CrMn2Cl6 (C2/m)

CrMn2Cl6 was modelled from CrMn2I6 (C2/m) by replacing I by Cl.

VASP relaxed the cell in r2SCAN+rVV10, with PBE PAW potentials (Cl, Cr, Mn_pv), a 500 eV cutoff, Gaussian smearing of 0.02 eV. That geometry also served for the hybrid HSE06 (Quantum ESPRESSO) and OFR2 (VASP). A copy was also relaxed with rev-vdW-DF2 (VASP).

Computing times, on virtual CPUs of a shared Intel Xeon server
Method | k-points | One run
r2SCAN+rVV10 (VASP) | 8×8×2 | not given
rev-vdW-DF2 (VASP) | 8×8×2 | not given
OFR2 (VASP) | 8×8×2 | not given
B1WC (VASP) | 4×4×1 | not given
HSE06 (Quantum ESPRESSO) | 4×4×1 | 10 min on 16 CPUs
PBEsol+DMFT (w2dynamics) | 10×10×2 | not given
One run is the wall time to compute the 9-atom cell from scratch, at fixed geometry with those k-points, plus any analysis of its bands, orbitals and charges, which differs between methods. DMFT's k-points and times are for primitive cells, which can have fewer atoms, and one run covers its bands and all the iterations of its loop.

The formation energy's elemental references include antiferromagnetic fcc Mn. OFR2 is an orbital-free form of r2SCAN, made for metals, which takes the density's Laplacian in place of the kinetic energy density. OFR2 typically makes a semiconductor's gap 1.0 eV too narrow. The spins were started parallel, and another order may lie lower.

Property | r2SCAN+rVV10 | HSE06 | rev-vdW-DF2 | OFR2
Band gap (eV) | 0.77 | 2.65 | 0.02 | 0.45
Formation energy (eV/atom) | −1.574 | n/a | −1.108 | n/a
Spin moment per atom (μB) | 1.56 | 1.56 | 1.55 | 1.56
Volume per atom (Å³) | 22.38 | n/a | 22.28 | n/a
Harmonic-mean hole mass (m_e) | 3.71 | n/a | n/a | n/a

In r2SCAN+rVV10 the valence edge is mainly Cr d; the conduction edge is mainly Cr d. Dynamical mean-field theory (PBEsol+DMFT in w2dynamics; U = 5.7 eV and J = 0.7 eV on Cr d; U = 6.8 eV and J = 0.76 eV on Mn d; a static U of 4 eV on Cl p) describes the paramagnet at 600 K. Such results depend on U and J, and a gap is typically 0.6 eV off. The paramagnet is an insulator, whose states are 71% Cr and Mn d just below the gap and 79% just above. It has a gap of about 2.1 eV and unscreened d moments of up to 4.9 μB.

data_CrMn2Cl6
_symmetry_space_group_name_H-M 'C2/m'
_symmetry_Int_Tables_number 12
_cell_length_a 6.467
_cell_length_b 3.578
_cell_length_c 17.423
_cell_angle_alpha 90
_cell_angle_beta 92.13
_cell_angle_gamma 90
loop_
_atom_site_label
_atom_site_fract_x
_atom_site_fract_y
_atom_site_fract_z
Cr1 0 0 0
Mn1 0.6513 0 0.3332
Cl1 0.0245 0 0.7469
Cl2 0.3277 0 0.4133
Cl3 0.6361 0 0.0801

Mn has 6 Cl at 2.51 to 2.56 Å; Cr has 6 Cl at 2.42 to 2.78 Å.